Relaxed structures: WN

One point defect at a time was put into WN: N vacancy; W vacancy; H interstitial. The perfect cell has 36 atoms. Its lattice was held, and the atoms relaxed.

WN (P3m1), relaxed in r2SCAN:
{"group": "P3m1", "cell": {"a": 2.899, "c": 6.422}, "sites": [["N", "1b", "1/3", "2/3", 0.3475], ["N", "1c", "2/3", "1/3", 0.8475], ["W", "1b", "1/3", "2/3", 0.0376], ["W", "1c", "2/3", "1/3", 0.5375]]}

WN (started in P3m1), relaxed in PBEsol:
{"group": "P6_3mc", "cell": {"a": 2.887, "c": 6.399}, "sites": [["N", "2b", "1/3", "2/3", 0.3477], ["W", "2b", "1/3", "2/3", 0.0374]]}

WN (started in P3m1), relaxed in r2SCAN+D3(BJ):
{"group": "P6_3mc", "cell": {"a": 2.888, "c": 6.416}, "sites": [["N", "2b", "1/3", "2/3", 0.3474], ["W", "2b", "1/3", "2/3", 0.0377]]}

A neutral N vacancy in WN (P3m1), 36-atom cell, relaxed in r2SCAN:
{"group": "R3m", "cell": {"a": 8.696, "c": 19.265}, "sites": [["N", "3a", 0, 0, 0.5602], ["N", "3a", 0, 0, 0.8954], ["N", "9b", 0.1051, 0.2102, 0.0616], ["N", "9b", 0.1103, 0.5552, 0.3946], ["N", "9b", 0.1106, 0.2212, 0.3904], ["N", "18c", 0.0027, 0.3306, 0.5607], ["W", "3a", 0, 0, 0.1316], ["W", "3a", 0, 0, 0.4542], ["W", "3a", 0, 0, 0.7909], ["W", "9b", 0.1093, 0.2185, 0.2852], ["W", "9b", 0.1103, 0.2205, 0.6241], ["W", "9b", 0.1106, 0.5553, 0.6251], ["W", "18c", 0.0002, 0.3346, 0.7905]]}

A neutral N vacancy in WN (P3m1), 36-atom cell, relaxed in PBEsol:
{"group": "R3m", "cell": {"a": 8.661, "c": 19.197}, "sites": [["N", "3a", 0, 0, 0.56], ["N", "3a", 0, 0, 0.8955], ["N", "9b", 0.1038, 0.2075, 0.0623], ["N", "9b", 0.1103, 0.5551, 0.3946], ["N", "9b", 0.1108, 0.2215, 0.3903], ["N", "18c", 0.0019, 0.3387, 0.2272], ["W", "3a", 0, 0, 0.1333], ["W", "3a", 0, 0, 0.4543], ["W", "3a", 0, 0, 0.7908], ["W", "9b", 0.1093, 0.2186, 0.285], ["W", "9b", 0.1104, 0.2208, 0.624], ["W", "9b", 0.1105, 0.5553, 0.6254], ["W", "18c", 0.0012, 0.3334, 0.1236]]}

A neutral N vacancy in WN (P3m1), 36-atom cell, relaxed in r2SCAN+D3(BJ):
{"group": "R3m", "cell": {"a": 8.663, "c": 19.247}, "sites": [["N", "3a", 0, 0, 0.56], ["N", "3a", 0, 0, 0.8955], ["N", "9b", 0.1049, 0.2097, 0.062], ["N", "9b", 0.1102, 0.5551, 0.3944], ["N", "9b", 0.1104, 0.2209, 0.3901], ["N", "18c", 0.0019, 0.3387, 0.2273], ["W", "3a", 0, 0, 0.1325], ["W", "3a", 0, 0, 0.4541], ["W", "3a", 0, 0, 0.7908], ["W", "9b", 0.1091, 0.2183, 0.2848], ["W", "9b", 0.1103, 0.2206, 0.6241], ["W", "9b", 0.1107, 0.5553, 0.6256], ["W", "18c", 0.0009, 0.3334, 0.1239]]}

A neutral W vacancy in WN (P3m1), 36-atom cell, relaxed in r2SCAN:
{"group": "R3m", "cell": {"a": 8.696, "c": 19.265}, "sites": [["N", "3a", 0, 0, 0.2427], ["N", "3a", 0, 0, 0.5658], ["N", "3a", 0, 0, 0.8938], ["N", "9b", 0.1088, 0.5544, 0.7294], ["N", "9b", 0.1089, 0.2179, 0.727], ["N", "9b", 0.1095, 0.2191, 0.3943], ["N", "18c", 0.0028, 0.336, 0.8905], ["W", "3a", 0, 0, 0.4634], ["W", "3a", 0, 0, 0.7909], ["W", "9b", 0.1017, 0.5508, 0.9564], ["W", "9b", 0.1038, 0.5519, 0.2906], ["W", "9b", 0.1103, 0.5551, 0.6254], ["W", "18c", 0.0064, 0.3354, 0.1197]]}

A neutral W vacancy in WN (P3m1), 36-atom cell, relaxed in PBEsol:
{"group": "R3m", "cell": {"a": 8.661, "c": 19.197}, "sites": [["N", "3a", 0, 0, 0.2389], ["N", "3a", 0, 0, 0.5641], ["N", "3a", 0, 0, 0.8944], ["N", "9b", 0.1089, 0.5545, 0.7291], ["N", "9b", 0.109, 0.2181, 0.727], ["N", "9b", 0.1101, 0.2203, 0.3942], ["N", "18c", 0.0021, 0.3345, 0.8911], ["W", "3a", 0, 0, 0.462], ["W", "3a", 0, 0, 0.7907], ["W", "9b", 0.1041, 0.5521, 0.9563], ["W", "9b", 0.1066, 0.5533, 0.2903], ["W", "9b", 0.11, 0.555, 0.6256], ["W", "18c", 0.0051, 0.3342, 0.1203]]}

A neutral W vacancy in WN (P3m1), 36-atom cell, relaxed in r2SCAN+D3(BJ):
{"group": "R3m", "cell": {"a": 8.663, "c": 19.247}, "sites": [["N", "3a", 0, 0, 0.2413], ["N", "3a", 0, 0, 0.5653], ["N", "3a", 0, 0, 0.8941], ["N", "9b", 0.1086, 0.2172, 0.7268], ["N", "9b", 0.1099, 0.5549, 0.7295], ["N", "9b", 0.1099, 0.2197, 0.3942], ["N", "18c", 0.0029, 0.3359, 0.8905], ["W", "3a", 0, 0, 0.4631], ["W", "3a", 0, 0, 0.7911], ["W", "9b", 0.1024, 0.5512, 0.9564], ["W", "9b", 0.1043, 0.5521, 0.2905], ["W", "9b", 0.1102, 0.5551, 0.6257], ["W", "18c", 0.0057, 0.3347, 0.1199]]}

A neutral H interstitial in WN (P3m1), 36-atom cell, relaxed in r2SCAN:
{"group": "R3m", "cell": {"a": 8.696, "c": 19.265}, "sites": [["H", "3a", 0, 0, 0.884], ["N", "9b", 0.1083, 0.2166, 0.4527], ["N", "9b", 0.1091, 0.2182, 0.7885], ["N", "9b", 0.1097, 0.2194, 0.1209], ["N", "9b", 0.2188, 0.4377, 0.6216], ["N", "9b", 0.2203, 0.1102, 0.6203], ["N", "9b", 0.2211, 0.4422, 0.9538], ["W", "9b", 0.1097, 0.2194, 0.6851], ["W", "9b", 0.11, 0.22, 0.0177], ["W", "9b", 0.1103, 0.5551, 0.0161], ["W", "9b", 0.218, 0.4359, 0.5168], ["W", "9b", 0.2216, 0.4431, 0.851], ["W", "9b", 0.222, 0.4439, 0.1831]]}

A neutral H interstitial in WN (P3m1), 36-atom cell, relaxed in PBEsol:
{"group": "R3m", "cell": {"a": 8.661, "c": 19.197}, "sites": [["H", "3a", 0, 0, 0.5476], ["N", "9b", 0.1081, 0.2162, 0.1136], ["N", "9b", 0.1091, 0.2182, 0.4489], ["N", "9b", 0.1096, 0.2192, 0.7817], ["N", "9b", 0.2191, 0.4382, 0.2822], ["N", "9b", 0.2205, 0.1102, 0.2811], ["N", "9b", 0.2211, 0.4421, 0.6145], ["W", "9b", 0.1099, 0.2198, 0.3455], ["W", "9b", 0.1102, 0.2203, 0.6784], ["W", "9b", 0.1106, 0.5553, 0.6768], ["W", "9b", 0.2186, 0.4373, 0.1773], ["W", "9b", 0.2215, 0.443, 0.5116], ["W", "9b", 0.2218, 0.4436, 0.8438]]}

A neutral H interstitial in WN (P3m1), 36-atom cell, relaxed in r2SCAN+D3(BJ):
{"group": "R3m", "cell": {"a": 8.663, "c": 19.247}, "sites": [["H", "3a", 0, 0, 0.5451], ["N", "9b", 0.1083, 0.2167, 0.1133], ["N", "9b", 0.1091, 0.2182, 0.4492], ["N", "9b", 0.1097, 0.2195, 0.7816], ["N", "9b", 0.219, 0.4379, 0.2822], ["N", "9b", 0.22, 0.11, 0.281], ["N", "9b", 0.2212, 0.4424, 0.6145], ["W", "9b", 0.1098, 0.2197, 0.3459], ["W", "9b", 0.11, 0.2201, 0.6785], ["W", "9b", 0.11, 0.555, 0.6769], ["W", "9b", 0.218, 0.4359, 0.1776], ["W", "9b", 0.2215, 0.4431, 0.5118], ["W", "9b", 0.222, 0.4439, 0.8439]]}
